Computed properties of ZrAuIn (P63mc)

ZrAuIn was modelled from ZrAuIn (F-43m) by relaxing it anew from a structure of space group P63mc.

Structure relaxed by r2SCAN in the program VASP. Relaxed separately: PBEsol (Quantum ESPRESSO) and the machine-learned potential PET-OMAD-S.

Computing times, on virtual CPUs of a shared Intel Xeon server
Method | k-points | One run
r2SCAN (VASP) | 9×9×5 | not given
r2SCAN (GPAW) | 9×9×5 | 84 s on 6 CPUs
PBEsol (Quantum ESPRESSO) | 9×9×5 | not given
rSCAN (VASP) | 9×9×5 | not given
mTASK (VASP) | 9×9×5 | not given
HSE12s (VASP) | 5×5×3 | not given
HSE06 (VASP) | 10×10×6 | not given
PET-OMAD-S | n/a | under 1 s on 1 CPU
One run is the wall time to compute the 6-atom cell from scratch, at fixed geometry with those k-points, plus any analysis of its bands, orbitals and charges, which differs between methods. HSE06 (VASP) takes its exact exchange from every second k-point along each axis.

The density of states is a broadened average over interpolated bands, and can be 20% or more from the value at the Fermi level itself.

Property | Method and value
Formation energy (eV/atom) | r2SCAN gives −0.547, PBEsol gives −0.493, PET-OMAD-S gives −0.495
Volume per atom (Å³) | r2SCAN gives 21.12, PBEsol gives 20.42, PET-OMAD-S gives 20.17
Bulk modulus (GPa) | PET-OMAD-S gives 102
Density of states at E_F (states/eV per atom) | r2SCAN gives 0.26, PBEsol gives 0.33

It has no band gap in r2SCAN, and the states at the Fermi level are mainly Zr d. It has none in HSE06 either.

At 0 K, PET-OMAD-S finds no imaginary vibration in a supercell of 48 atoms. In r2SCAN another structure, of space group F-43m, lies 76 meV/atom lower.

The crystal is hexagonal (P63mc). Its primitive cell in extended XYZ format, in Å:
6
Lattice="4.5936 0 0 -2.2968 3.9781 0 0 0 6.9347" pbc="T T T"
Zr 0 0 0.021
Zr 0 0 3.489
In 0 2.652 5.299
In 2.297 1.326 1.832
Au 0 2.652 1.16
Au 2.297 1.326 4.627